Relaxed structures: Pd5Ag2Te

A uniaxial stress strained Pd5Ag2Te along [001]. Positive strain is tensile. Indices refer to the conventional cell of the ordered crystal (I4mm). The atoms and the rest of the lattice relaxed, so that the only stress is the imposed one.

Pd5Ag2Te (I4mm), relaxed in PBEsol:
{"group": "I4mm", "cell": {"a": 6.662, "c": 5.784}, "sites": [["Ag", "4b", 0, 0.5, 0.0479], ["Pd", "2a", 0, 0, 0.0029], ["Pd", "8c", 0.2282, 0.2282, 0.3003], ["Te", "2a", 0, 0, 0.5677]]}

Pd5Ag2Te (I4mm), relaxed in HISS:
{"group": "I4mm", "cell": {"a": 6.755, "c": 5.821}, "sites": [["Ag", "4b", 0, 0.5, 0.0517], ["Pd", "2a", 0, 0, 0.988], ["Pd", "8c", 0.2248, 0.2248, 0.3043], ["Te", "2a", 0, 0, 0.5591]]}

Pd5Ag2Te (I4mm), relaxed in HSE06:
{"group": "I4mm", "cell": {"a": 6.757, "c": 5.818}, "sites": [["Ag", "4b", 0, 0.5, 0.0508], ["Pd", "2a", 0, 0, 0.9911], ["Pd", "8c", 0.2254, 0.2254, 0.3034], ["Te", "2a", 0, 0, 0.5611]]}

Pd5Ag2Te (I4mm), -2.4% uniaxial strain along [001], relaxed in r2SCAN:
{"group": "I4mm", "cell": {"a": 6.82, "c": 5.693}, "sites": [["Ag", "4b", 0, 0.5, 0.0505], ["Pd", "2a", 0, 0, 0.9973], ["Pd", "8c", 0.2278, 0.2278, 0.3033], ["Te", "2a", 0, 0, 0.5561]]}

Pd5Ag2Te (I4mm), -2.4% uniaxial strain along [001], relaxed in PBEsol:
{"group": "I4mm", "cell": {"a": 6.737, "c": 5.645}, "sites": [["Ag", "4b", 0, 0.5, 0.0493], ["Pd", "2a", 0, 0, 0.0025], ["Pd", "8c", 0.2295, 0.2295, 0.3018], ["Te", "2a", 0, 0, 0.5592]]}

Pd5Ag2Te (I4mm), -2.4% uniaxial strain along [001], relaxed in HISS:
{"group": "I4mm", "cell": {"a": 6.833, "c": 5.68}, "sites": [["Ag", "4b", 0, 0.5, 0.0535], ["Pd", "2a", 0, 0, 0.9867], ["Pd", "8c", 0.2258, 0.2258, 0.306], ["Te", "2a", 0, 0, 0.5499]]}

Pd5Ag2Te (I4mm), -2.4% uniaxial strain along [001], relaxed in HSE06:
{"group": "I4mm", "cell": {"a": 6.835, "c": 5.678}, "sites": [["Ag", "4b", 0, 0.5, 0.0525], ["Pd", "2a", 0, 0, 0.99], ["Pd", "8c", 0.2264, 0.2264, 0.3052], ["Te", "2a", 0, 0, 0.552]]}

Pd5Ag2Te (I4mm), -1.2% uniaxial strain along [001], relaxed in r2SCAN:
{"group": "I4mm", "cell": {"a": 6.78, "c": 5.763}, "sites": [["Ag", "4b", 0, 0.5, 0.0496], ["Pd", "2a", 0, 0, 0.9979], ["Pd", "8c", 0.2272, 0.2272, 0.3024], ["Te", "2a", 0, 0, 0.5609]]}

Pd5Ag2Te (I4mm), -1.2% uniaxial strain along [001], relaxed in PBEsol:
{"group": "I4mm", "cell": {"a": 6.699, "c": 5.714}, "sites": [["Ag", "4b", 0, 0.5, 0.0486], ["Pd", "2a", 0, 0, 0.0027], ["Pd", "8c", 0.2288, 0.2288, 0.301], ["Te", "2a", 0, 0, 0.5636]]}

Pd5Ag2Te (I4mm), -1.2% uniaxial strain along [001], relaxed in HISS:
{"group": "I4mm", "cell": {"a": 6.795, "c": 5.75}, "sites": [["Ag", "4b", 0, 0.5, 0.0526], ["Pd", "2a", 0, 0, 0.9872], ["Pd", "8c", 0.2253, 0.2253, 0.3051], ["Te", "2a", 0, 0, 0.5547]]}

Pd5Ag2Te (I4mm), -1.2% uniaxial strain along [001], relaxed in HSE06:
{"group": "I4mm", "cell": {"a": 6.796, "c": 5.747}, "sites": [["Ag", "4b", 0, 0.5, 0.0516], ["Pd", "2a", 0, 0, 0.9905], ["Pd", "8c", 0.2258, 0.2258, 0.3043], ["Te", "2a", 0, 0, 0.5567]]}

Pd5Ag2Te (I4mm), +1.2% uniaxial strain along [001], relaxed in r2SCAN:
{"group": "I4mm", "cell": {"a": 6.703, "c": 5.903}, "sites": [["Ag", "4b", 0, 0.5, 0.0481], ["Pd", "2a", 0, 0, 0.999], ["Pd", "8c", 0.2263, 0.2263, 0.3008], ["Te", "2a", 0, 0, 0.5692]]}

Pd5Ag2Te (I4mm), +1.2% uniaxial strain along [001], relaxed in PBEsol:
{"group": "I4mm", "cell": {"a": 6.624, "c": 5.853}, "sites": [["Ag", "4b", 0, 0.5, 0.0473], ["Pd", "2a", 0, 0, 0.0032], ["Pd", "8c", 0.2276, 0.2276, 0.2996], ["Te", "2a", 0, 0, 0.5714]]}

Pd5Ag2Te (I4mm), +1.2% uniaxial strain along [001], relaxed in HISS:
{"group": "I4mm", "cell": {"a": 6.719, "c": 5.889}, "sites": [["Ag", "4b", 0, 0.5, 0.0511], ["Pd", "2a", 0, 0, 0.9884], ["Pd", "8c", 0.2245, 0.2245, 0.3036], ["Te", "2a", 0, 0, 0.5626]]}

Pd5Ag2Te (I4mm), +1.2% uniaxial strain along [001], relaxed in HSE06:
{"group": "I4mm", "cell": {"a": 6.721, "c": 5.887}, "sites": [["Ag", "4b", 0, 0.5, 0.0501], ["Pd", "2a", 0, 0, 0.9916], ["Pd", "8c", 0.225, 0.225, 0.3028], ["Te", "2a", 0, 0, 0.5647]]}

Pd5Ag2Te (I4mm), +2.4% uniaxial strain along [001], relaxed in r2SCAN:
{"group": "I4mm", "cell": {"a": 6.664, "c": 5.973}, "sites": [["Ag", "4b", 0, 0.5, 0.0475], ["Pd", "2a", 0, 0, 0.9997], ["Pd", "8c", 0.226, 0.226, 0.3001], ["Te", "2a", 0, 0, 0.5727]]}

Pd5Ag2Te (I4mm), +2.4% uniaxial strain along [001], relaxed in PBEsol:
{"group": "I4mm", "cell": {"a": 6.587, "c": 5.923}, "sites": [["Ag", "4b", 0, 0.5, 0.0467], ["Pd", "2a", 0, 0, 0.0036], ["Pd", "8c", 0.2272, 0.2272, 0.2989], ["Te", "2a", 0, 0, 0.5748]]}

Pd5Ag2Te (I4mm), +2.4% uniaxial strain along [001], relaxed in HISS:
{"group": "I4mm", "cell": {"a": 6.681, "c": 5.959}, "sites": [["Ag", "4b", 0, 0.5, 0.0504], ["Pd", "2a", 0, 0, 0.9887], ["Pd", "8c", 0.2241, 0.2241, 0.303], ["Te", "2a", 0, 0, 0.5658]]}

Pd5Ag2Te (I4mm), +2.4% uniaxial strain along [001], relaxed in HSE06:
{"group": "I4mm", "cell": {"a": 6.684, "c": 5.957}, "sites": [["Ag", "4b", 0, 0.5, 0.0495], ["Pd", "2a", 0, 0, 0.9921], ["Pd", "8c", 0.2246, 0.2246, 0.3021], ["Te", "2a", 0, 0, 0.5682]]}

Pd5Ag2Te (I4mm), +2.4% uniaxial strain along [001], other dimensions held, relaxed in r2SCAN:
{"group": "I4mm", "cell": {"a": 6.741, "c": 5.973}, "sites": [["Ag", "4b", 0, 0.5, 0.0484], ["Pd", "2a", 0, 0, 0.9964], ["Pd", "8c", 0.2248, 0.2248, 0.3013], ["Te", "2a", 0, 0, 0.569]]}

Pd5Ag2Te (I4mm), +2.4% uniaxial strain along [001], other dimensions held, relaxed in PBEsol:
{"group": "I4mm", "cell": {"a": 6.662, "c": 5.923}, "sites": [["Ag", "4b", 0, 0.5, 0.0474], ["Pd", "2a", 0, 0, 0.0011], ["Pd", "8c", 0.2263, 0.2263, 0.2999], ["Te", "2a", 0, 0, 0.5719]]}

Pd5Ag2Te (I4mm), +2.4% uniaxial strain along [001], other dimensions held, relaxed in HISS:
{"group": "I4mm", "cell": {"a": 6.757, "c": 5.959}, "sites": [["Ag", "4b", 0, 0.5, 0.0516], ["Pd", "2a", 0, 0, 0.9846], ["Pd", "8c", 0.2229, 0.2229, 0.3046], ["Te", "2a", 0, 0, 0.5616]]}

Pd5Ag2Te (I4mm), +2.4% uniaxial strain along [001], other dimensions held, relaxed in HSE06:
{"group": "I4mm", "cell": {"a": 6.759, "c": 5.957}, "sites": [["Ag", "4b", 0, 0.5, 0.0507], ["Pd", "2a", 0, 0, 0.9881], ["Pd", "8c", 0.2234, 0.2234, 0.3036], ["Te", "2a", 0, 0, 0.5639]]}
